Relaxed structures: MoReSe4

In MoReSe4, every Re atom was replaced by Zr, Sn, Ta or Pt. Each began in the structure of MoReSe4, and the atoms and the lattice relaxed within its symmetry.

MoPtSe4 (P-6m2), relaxed in rev-vdW-DF2 (VASP):
{"group": "P-6m2", "cell": {"a": 3.381, "c": 12.685}, "sites": [["Mo", "1b", 0, 0, 0.5], ["Pt", "1c", "1/3", "2/3", 0], ["Se", "2g", 0, 0, 0.1305], ["Se", "2h", "1/3", "2/3", 0.3698]]}

MoSnSe4 (P-6m2), held on the lattice of MoReSe4, relaxed in rev-vdW-DF2 (VASP):
{"group": "P-6m2", "cell": {"a": 3.306, "c": 12.854}, "sites": [["Mo", "1b", 0, 0, 0.5], ["Se", "2g", 0, 0, 0.1569], ["Se", "2h", "1/3", "2/3", 0.3711], ["Sn", "1c", "1/3", "2/3", 0]]}
